Relaxed structures: Ta3W2

In Ta3W2, every Ta atom was replaced by V, Nb or Hf. Each began in the structure of Ta3W2, and the atoms and the lattice relaxed within its symmetry.

Ta3W2 (R-3m), relaxed in vdW-DF3-opt2 (Quantum ESPRESSO):
{"group": "R-3m", "cell": {"a": 4.547, "c": 14.173}, "sites": [["Ta", "3a", 0, 0, 0], ["Ta", "6c", 0, 0, 0.2049], ["W", "6c", 0, 0, 0.4025]]}

Ta3W2 (R-3m), relaxed in r2SCAN+SOC (our DFT code):
{"group": "R-3m", "cell": {"a": 4.569, "c": 14.162}, "sites": [["Ta", "3a", 0, 0, 0], ["Ta", "6c", 0, 0, 0.2055], ["W", "6c", 0, 0, 0.4031]]}

V3W2 (R-3m), relaxed in LDA (GPAW):
{"group": "R-3m", "cell": {"a": 4.22, "c": 13.267}, "sites": [["V", "3a", 0, 0, 0], ["V", "6c", 0, 0, 0.2005], ["W", "6c", 0, 0, 0.4008]]}

V3W2 (R-3m), relaxed in vdW-DF3-opt2 (Quantum ESPRESSO):
{"group": "R-3m", "cell": {"a": 4.266, "c": 13.464}, "sites": [["V", "3a", 0, 0, 0], ["V", "6c", 0, 0, 0.2005], ["W", "6c", 0, 0, 0.4008]]}

V3W2 (R-3m), relaxed in r2SCAN+SOC (our DFT code):
{"group": "R-3m", "cell": {"a": 4.288, "c": 13.422}, "sites": [["V", "3a", 0, 0, 0], ["V", "6c", 0, 0, 0.2006], ["W", "6c", 0, 0, 0.4008]]}

V3W2 (R-3m), relaxed in HSE06 (our DFT code):
{"group": "R-3m", "cell": {"a": 4.228, "c": 13.669}, "sites": [["V", "3a", 0, 0, 0], ["V", "6c", 0, 0, 0.2005], ["W", "6c", 0, 0, 0.4014]]}

Nb3W2 (R-3m), relaxed in PBEsol (our DFT code):
{"group": "R-3m", "cell": {"a": 4.532, "c": 14.051}, "sites": [["Nb", "3a", 0, 0, 0], ["Nb", "6c", 0, 0, 0.2032], ["W", "6c", 0, 0, 0.4018]]}

Nb3W2 (R-3m), relaxed in LDA (GPAW):
{"group": "R-3m", "cell": {"a": 4.496, "c": 13.916}, "sites": [["Nb", "3a", 0, 0, 0], ["Nb", "6c", 0, 0, 0.2031], ["W", "6c", 0, 0, 0.4017]]}

Nb3W2 (R-3m), relaxed in vdW-DF3-opt2 (Quantum ESPRESSO):
{"group": "R-3m", "cell": {"a": 4.549, "c": 14.11}, "sites": [["Nb", "3a", 0, 0, 0], ["Nb", "6c", 0, 0, 0.2033], ["W", "6c", 0, 0, 0.4019]]}

Nb3W2 (R-3m), relaxed in r2SCAN+SOC (our DFT code):
{"group": "R-3m", "cell": {"a": 4.553, "c": 14.246}, "sites": [["Nb", "3a", 0, 0, 0], ["Nb", "6c", 0, 0, 0.2038], ["W", "6c", 0, 0, 0.4021]]}

Nb3W2 (R-3m), relaxed in HSE06 (our DFT code):
{"group": "R-3m", "cell": {"a": 4.523, "c": 14.297}, "sites": [["Nb", "3a", 0, 0, 0], ["Nb", "6c", 0, 0, 0.2044], ["W", "6c", 0, 0, 0.4025]]}

Hf3W2 (R-3m), relaxed in PBEsol (our DFT code):
{"group": "R-3m", "cell": {"a": 4.73, "c": 14.555}, "sites": [["Hf", "3a", 0, 0, 0], ["Hf", "6c", 0, 0, 0.2121], ["W", "6c", 0, 0, 0.4119]]}

Hf3W2 (R-3m), relaxed in LDA (GPAW):
{"group": "R-3m", "cell": {"a": 4.687, "c": 14.406}, "sites": [["Hf", "3a", 0, 0, 0], ["Hf", "6c", 0, 0, 0.2117], ["W", "6c", 0, 0, 0.4117]]}

Hf3W2 (R-3m), relaxed in vdW-DF3-opt2 (Quantum ESPRESSO):
{"group": "R-3m", "cell": {"a": 4.737, "c": 14.606}, "sites": [["Hf", "3a", 0, 0, 0], ["Hf", "6c", 0, 0, 0.2123], ["W", "6c", 0, 0, 0.4118]]}

Hf3W2 (R-3m), relaxed in r2SCAN+SOC (our DFT code):
{"group": "R-3m", "cell": {"a": 4.766, "c": 14.741}, "sites": [["Hf", "3a", 0, 0, 0], ["Hf", "6c", 0, 0, 0.2132], ["W", "6c", 0, 0, 0.4127]]}

Hf3W2 (R-3m), relaxed in HSE06 (our DFT code):
{"group": "R-3m", "cell": {"a": 4.775, "c": 14.842}, "sites": [["Hf", "3a", 0, 0, 0], ["Hf", "6c", 0, 0, 0.2148], ["W", "6c", 0, 0, 0.4136]]}

Hf3W2 (R-3m), held on the lattice of Ta3W2, relaxed in r2SCAN (our DFT code):
{"group": "R-3m", "cell": {"a": 4.566, "c": 14.178}, "sites": [["Hf", "3a", 0, 0, 0], ["Hf", "6c", 0, 0, 0.2104], ["W", "6c", 0, 0, 0.4102]]}

Hf3W2 (R-3m), held on the lattice of Ta3W2, relaxed in PBEsol (our DFT code):
{"group": "R-3m", "cell": {"a": 4.535, "c": 14.107}, "sites": [["Hf", "3a", 0, 0, 0], ["Hf", "6c", 0, 0, 0.2093], ["W", "6c", 0, 0, 0.4092]]}

Hf3W2 (R-3m), held on the lattice of Ta3W2, relaxed in LDA (GPAW):
{"group": "R-3m", "cell": {"a": 4.496, "c": 14.007}, "sites": [["Hf", "3a", 0, 0, 0], ["Hf", "6c", 0, 0, 0.209], ["W", "6c", 0, 0, 0.409]]}

Hf3W2 (R-3m), held on the lattice of Ta3W2, relaxed in vdW-DF3-opt2 (Quantum ESPRESSO):
{"group": "R-3m", "cell": {"a": 4.547, "c": 14.173}, "sites": [["Hf", "3a", 0, 0, 0], ["Hf", "6c", 0, 0, 0.2095], ["W", "6c", 0, 0, 0.4092]]}

Hf3W2 (R-3m), held on the lattice of Ta3W2, relaxed in r2SCAN+SOC (our DFT code):
{"group": "R-3m", "cell": {"a": 4.57, "c": 14.162}, "sites": [["Hf", "3a", 0, 0, 0], ["Hf", "6c", 0, 0, 0.2101], ["W", "6c", 0, 0, 0.41]]}

Hf3W2 (R-3m), held on the lattice of Ta3W2, relaxed in HSE06 (our DFT code):
{"group": "R-3m", "cell": {"a": 4.556, "c": 14.212}, "sites": [["Hf", "3a", 0, 0, 0], ["Hf", "6c", 0, 0, 0.2115], ["W", "6c", 0, 0, 0.4112]]}
